Relaxed structures: Ni3Si

In Ni3Si, a fraction x of the Si atoms was replaced by Ge. Every composition used one cell of 8 atoms with 2 of these sites, and the atoms and the lattice relaxed.

Ni3Si (Pm-3m), relaxed in TM (VASP):
{"group": "Pm-3m", "cell": {"a": 3.462}, "sites": [["Ni", "3c", 0, 0.5, 0.5], ["Si", "1a", 0, 0, 0]]}

Ni6SiGe (Fm-3m), relaxed in r2SCAN (VASP):
{"group": "Fm-3m", "cell": {"a": 7.001}, "sites": [["Ge", "4a", 0, 0, 0], ["Ni", "24d", 0, 0.25, 0.25], ["Si", "4b", 0, 0, 0.5]]}

Ni6SiGe (Fm-3m), relaxed in PBEsol (VASP):
{"group": "Fm-3m", "cell": {"a": 6.988}, "sites": [["Ge", "4a", 0, 0, 0], ["Ni", "24d", 0, 0.25, 0.25], ["Si", "4b", 0, 0, 0.5]]}

Ni6SiGe (Fm-3m), relaxed in TM (VASP):
{"group": "Fm-3m", "cell": {"a": 6.986}, "sites": [["Ge", "4a", 0, 0, 0], ["Ni", "24d", 0, 0.25, 0.25], ["Si", "4b", 0, 0, 0.5]]}

Ni3Ge (Pm-3m), relaxed in TM (VASP):
{"group": "Pm-3m", "cell": {"a": 3.523}, "sites": [["Ge", "1a", 0, 0, 0], ["Ni", "3c", 0, 0.5, 0.5]]}
